Crystal record: KFePb2O6 (R3)

KFePb2O6 was derived from LiFePb2O6 (R3) by replacing Li by K.

Structure relaxed by r2SCAN in our DFT code. Relaxed separately: the hybrid HSE06 (our DFT code) and PBEsol (our DFT code).

Computing times, on virtual CPUs of a shared AMD EPYC server
Method | k-points | One run
r2SCAN (our DFT code) | 7×7×7 | 2.6 min on 1 CPU
PBEsol (our DFT code) | 7×7×7 | 96 s on 1 CPU
r2SCAN+rVV10 (our DFT code) | 7×7×7 | 88 s on 1 CPU
HSE06 (our DFT code) | 7×7×7 | 82 s on 12 CPUs
PBEsol+DMFT (w2dynamics) | 8×8×8 | not given
One run is the wall time to compute the 10-atom cell from scratch, at fixed geometry with those k-points, plus any analysis of its bands, orbitals and charges, which differs between methods. DMFT's k-points and times are for primitive cells, which can have fewer atoms, and one run covers its bands and all the iterations of its loop.

Spin-orbit coupling is left out of the properties listed below, though the crystal holds Pb. The density of states is a broadened average over interpolated bands, and can be 20% or more from the value at the Fermi level itself. Bulk KFePb2O6 was computed with parallel spins. At its relaxed geometry under PBEsol, the lower of two antiparallel starts ends about 55 meV per magnetic atom lower, so the moment, gap and stability given are not the ground state's.

Band gap (eV): r2SCAN gives 0.25, HSE06 gives 1.73, PBEsol gives 0.00
Formation energy (eV/atom): r2SCAN gives −1.222, HSE06 gives −0.966, PBEsol gives −1.144
Spin moment per atom (μB): r2SCAN gives 0.30, HSE06 gives 0.30, PBEsol gives 0.27
Volume per atom (Å³): r2SCAN gives 14.72, HSE06 gives 15.97, PBEsol gives 14.24
Bulk modulus (GPa): PBEsol gives 79
Density of states at E_F (states/eV per atom): PBEsol gives 0.27

The r2SCAN gap is so narrow that the bands may be crossed or inverted. LDA in the program VASP disagrees on the density of states at E_F, giving 0.46 states/eV per atom. Dynamical mean-field theory (PBEsol+DMFT in w2dynamics; U = 7.2 eV and J = 0.82 eV on Fe d; a static U of 8 eV on O p) describes the paramagnet at 600 K. Such results depend on U and J, and a gap is typically 0.6 eV off. The paramagnet is an insulator, whose states are 12% Fe d just below the gap and 70% just above. It has a gap of about 1.1 eV and unscreened d moments of up to 2.9 μB.

At 0 K, r2SCAN finds no imaginary vibration at the zone centre.

The crystal is trigonal (R3). Its primitive cell in extended XYZ format, in Å:
10
Lattice="2.7492 1.5873 5.6218 -2.7492 1.5873 5.6218 0 -3.1745 5.6218" pbc="T T T"
K 0 0 16.829
O -1.452 -0.185 6.801
O 0.566 1.35 6.801
O 0.886 -1.165 6.801
O -0.913 -1.258 9.013
O -0.633 1.419 9.013
O 1.546 -0.162 9.013
Fe 0 0 7.913
Pb 0 0 13.417
Pb 0 0 4.42